Relaxed structures: EuMg2H6

In EuMg2H6, one Mg atom in 8 was replaced by Co, Cd or Pb. All runs used one cell of 36 atoms, in which the atoms and the lattice relaxed.

EuMg2H6 (P4/mmm), spin-polarized, relaxed in PBEsol:
{"group": "P4/mmm", "cell": {"a": 3.671, "c": 7.972}, "sites": [["Eu", "1a", 0, 0, 0], ["H", "1c", 0.5, 0.5, 0], ["H", "1d", 0.5, 0.5, 0.5], ["H", "4i", 0, 0.5, 0.2003], ["Mg", "2h", 0.5, 0.5, 0.2733]]}

EuMg2H6 (P4/mmm), spin-polarized, relaxed in r2SCAN:
{"group": "P4/mmm", "cell": {"a": 3.728, "c": 7.961}, "sites": [["Eu", "1a", 0, 0, 0], ["H", "1c", 0.5, 0.5, 0], ["H", "1d", 0.5, 0.5, 0.5], ["H", "4i", 0, 0.5, 0.2081], ["Mg", "2h", 0.5, 0.5, 0.2737]]}

EuMg2H6 (P4/mmm), spin-polarized, relaxed in HSE06:
{"group": "P4/mmm", "cell": {"a": 3.759, "c": 7.964}, "sites": [["Eu", "1a", 0, 0, 0], ["H", "1c", 0.5, 0.5, 0], ["H", "1d", 0.5, 0.5, 0.5], ["H", "4i", 0, 0.5, 0.2102], ["Mg", "2h", 0.5, 0.5, 0.2734]]}

EuMg2H6 (P4/mmm), spin-polarized, relaxed in HISS:
{"group": "P4/mmm", "cell": {"a": 3.75, "c": 7.953}, "sites": [["Eu", "1a", 0, 0, 0], ["H", "1c", 0.5, 0.5, 0], ["H", "1d", 0.5, 0.5, 0.5], ["H", "4i", 0, 0.5, 0.2109], ["Mg", "2h", 0.5, 0.5, 0.274]]}

Co substituting for Mg in EuMg2H6 (P4/mmm), 1 in 8, spin-polarized, relaxed in PBEsol:
{"group": "I4mm", "cell": {"a": 7.25, "c": 15.7}, "sites": [["Co", "2a", 0, 0, 0.3615], ["Eu", "8c", 0.2474, 0.2474, 0.7518], ["H", "2a", 0, 0, 0.0015], ["H", "2a", 0, 0, 0.2594], ["H", "2a", 0, 0, 0.4685], ["H", "2a", 0, 0, 0.7532], ["H", "4b", 0, 0.5, 0.0029], ["H", "4b", 0, 0.5, 0.2528], ["H", "8d", 0, 0.2277, 0.3548], ["H", "8d", 0, 0.2443, 0.6468], ["H", "8d", 0, 0.2484, 0.1534], ["H", "8d", 0, 0.2514, 0.8531], ["Mg", "2a", 0, 0, 0.114], ["Mg", "2a", 0, 0, 0.5908], ["Mg", "2a", 0, 0, 0.8884], ["Mg", "4b", 0, 0.5, 0.1152], ["Mg", "4b", 0, 0.5, 0.3905]]}

Co substituting for Mg in EuMg2H6 (P4/mmm), 1 in 8, spin-polarized, relaxed in r2SCAN:
{"group": "I4mm", "cell": {"a": 7.361, "c": 15.685}, "sites": [["Co", "2a", 0, 0, 0.3639], ["Eu", "8c", 0.2485, 0.2485, 0.7528], ["H", "2a", 0, 0, 0.0018], ["H", "2a", 0, 0, 0.2593], ["H", "2a", 0, 0, 0.4726], ["H", "2a", 0, 0, 0.7549], ["H", "4b", 0, 0.5, 0.0027], ["H", "4b", 0, 0.5, 0.2517], ["H", "8d", 0, 0.2349, 0.3554], ["H", "8d", 0, 0.2455, 0.6432], ["H", "8d", 0, 0.2482, 0.15], ["H", "8d", 0, 0.2512, 0.8567], ["Mg", "2a", 0, 0, 0.1141], ["Mg", "2a", 0, 0, 0.5926], ["Mg", "2a", 0, 0, 0.8889], ["Mg", "4b", 0, 0.5, 0.115], ["Mg", "4b", 0, 0.5, 0.3904]]}

Co substituting for Mg in EuMg2H6 (P4/mmm), 1 in 8, spin-polarized, relaxed in HISS:
{"group": "I4mm", "cell": {"a": 7.442, "c": 15.609}, "sites": [["Co", "2a", 0, 0, 0.3666], ["Eu", "8c", 0.247, 0.247, 0.7532], ["H", "2a", 0, 0, 0.001], ["H", "2a", 0, 0, 0.265], ["H", "2a", 0, 0, 0.4701], ["H", "2a", 0, 0, 0.7542], ["H", "4b", 0, 0.5, 0.0025], ["H", "4b", 0, 0.5, 0.2511], ["H", "8d", 0, 0.2364, 0.3577], ["H", "8d", 0, 0.2454, 0.6388], ["H", "8d", 0, 0.2465, 0.1491], ["H", "8d", 0, 0.2512, 0.8589], ["Mg", "2a", 0, 0, 0.1126], ["Mg", "2a", 0, 0, 0.5937], ["Mg", "2a", 0, 0, 0.8884], ["Mg", "4b", 0, 0.5, 0.1152], ["Mg", "4b", 0, 0.5, 0.39]]}

Cd substituting for Mg in EuMg2H6 (P4/mmm), 1 in 8, spin-polarized, relaxed in PBEsol:
{"group": "I4mm", "cell": {"a": 7.341, "c": 16.039}, "sites": [["Cd", "2a", 0, 0, 0.3946], ["Eu", "8c", 0.2479, 0.2479, 0.2499], ["H", "2a", 0, 0, 0.2421], ["H", "2a", 0, 0, 0.5045], ["H", "2a", 0, 0, 0.7508], ["H", "2a", 0, 0, 0.9991], ["H", "4b", 0, 0.5, 0.25], ["H", "4b", 0, 0.5, 0.4996], ["H", "8d", 0, 0.2495, 0.3493], ["H", "8d", 0, 0.2505, 0.8497], ["H", "8d", 0, 0.2508, 0.6509], ["H", "8d", 0, 0.2511, 0.1484], ["Mg", "2a", 0, 0, 0.1123], ["Mg", "2a", 0, 0, 0.6193], ["Mg", "2a", 0, 0, 0.886], ["Mg", "4b", 0, 0.5, 0.1128], ["Mg", "4b", 0, 0.5, 0.3866]]}

Cd substituting for Mg in EuMg2H6 (P4/mmm), 1 in 8, spin-polarized, relaxed in r2SCAN:
{"group": "I4mm", "cell": {"a": 7.46, "c": 16.042}, "sites": [["Cd", "2a", 0, 0, 0.396], ["Eu", "8c", 0.2474, 0.2474, 0.2498], ["H", "2a", 0, 0, 0.241], ["H", "2a", 0, 0, 0.5063], ["H", "2a", 0, 0, 0.7507], ["H", "2a", 0, 0, 0.999], ["H", "4b", 0, 0.5, 0.2499], ["H", "4b", 0, 0.5, 0.4995], ["H", "8d", 0, 0.2504, 0.8535], ["H", "8d", 0, 0.2506, 0.353], ["H", "8d", 0, 0.2507, 0.6472], ["H", "8d", 0, 0.2514, 0.1443], ["Mg", "2a", 0, 0, 0.112], ["Mg", "2a", 0, 0, 0.6203], ["Mg", "2a", 0, 0, 0.8861], ["Mg", "4b", 0, 0.5, 0.1125], ["Mg", "4b", 0, 0.5, 0.3866]]}

Cd substituting for Mg in EuMg2H6 (P4/mmm), 1 in 8, spin-polarized, relaxed in HSE06:
{"group": "I4mm", "cell": {"a": 7.524, "c": 16.06}, "sites": [["Cd", "2a", 0, 0, 0.3963], ["Eu", "8c", 0.2476, 0.2476, 0.2497], ["H", "2a", 0, 0, 0.241], ["H", "2a", 0, 0, 0.5068], ["H", "2a", 0, 0, 0.7507], ["H", "2a", 0, 0, 0.999], ["H", "4b", 0, 0.5, 0.25], ["H", "4b", 0, 0.5, 0.4994], ["H", "8d", 0, 0.2504, 0.8544], ["H", "8d", 0, 0.2505, 0.3543], ["H", "8d", 0, 0.2507, 0.6461], ["H", "8d", 0, 0.2516, 0.1432], ["Mg", "2a", 0, 0, 0.1122], ["Mg", "2a", 0, 0, 0.6206], ["Mg", "2a", 0, 0, 0.886], ["Mg", "4b", 0, 0.5, 0.1125], ["Mg", "4b", 0, 0.5, 0.3865]]}

Cd substituting for Mg in EuMg2H6 (P4/mmm), 1 in 8, spin-polarized, relaxed in HISS:
{"group": "I4mm", "cell": {"a": 7.5, "c": 16.045}, "sites": [["Cd", "2a", 0, 0, 0.3968], ["Eu", "8c", 0.2476, 0.2476, 0.2496], ["H", "2a", 0, 0, 0.2408], ["H", "2a", 0, 0, 0.5068], ["H", "2a", 0, 0, 0.7506], ["H", "2a", 0, 0, 0.9991], ["H", "4b", 0, 0.5, 0.2501], ["H", "4b", 0, 0.5, 0.4993], ["H", "8d", 0, 0.25, 0.3547], ["H", "8d", 0, 0.2504, 0.8547], ["H", "8d", 0, 0.2507, 0.6458], ["H", "8d", 0, 0.2517, 0.1428], ["Mg", "2a", 0, 0, 0.1119], ["Mg", "2a", 0, 0, 0.6204], ["Mg", "2a", 0, 0, 0.8863], ["Mg", "4b", 0, 0.5, 0.1121], ["Mg", "4b", 0, 0.5, 0.3867]]}

Pb substituting for Mg in EuMg2H6 (P4/mmm), 1 in 8, spin-polarized, relaxed in PBEsol:
36
Lattice="0.0004 7.3177 -0.3064 -7.3239 -0.0004 0.2845 3.3552 3.3284 7.7007" pbc="T T T"
H 0.047 5.587 1.331
H -1.747 7.374 1.321
H -3.513 1.925 1.471
H -1.738 3.717 1.518
H -5.409 3.823 1.467
H -3.616 5.596 1.515
H 0.128 1.921 1.599
H -5.407 7.461 1.574
Mg -1.75 5.583 2.025
Mg -1.746 1.893 2.168
Mg -5.442 5.591 2.168
Pb -5.323 2.013 2.916
H 0.843 8.077 3.733
H -1.935 5.385 3.83
H -2.216 1.694 3.939
H -5.622 5.07 3.927
Mg 1.384 8.67 5.426
Mg 1.492 5.118 5.464
Mg -2.181 8.787 5.453
Mg -2.158 5.142 5.63
H 1.474 3.267 6.102
H 1.497 6.909 6.113
H -4.03 8.766 6.09
H -0.385 8.791 6.093
H -3.98 5.131 6.245
H -0.299 5.133 6.161
H -2.167 7 6.159
H -2.169 3.322 6.25
H 1.519 8.821 7.539
H -2.142 5.163 7.736
H 1.675 5.165 7.669
Eu -0.282 7.024 7.683
H -2.133 8.973 7.656
Eu -0.319 3.377 7.835
Eu -3.926 6.982 7.827
Eu -3.937 3.367 7.94
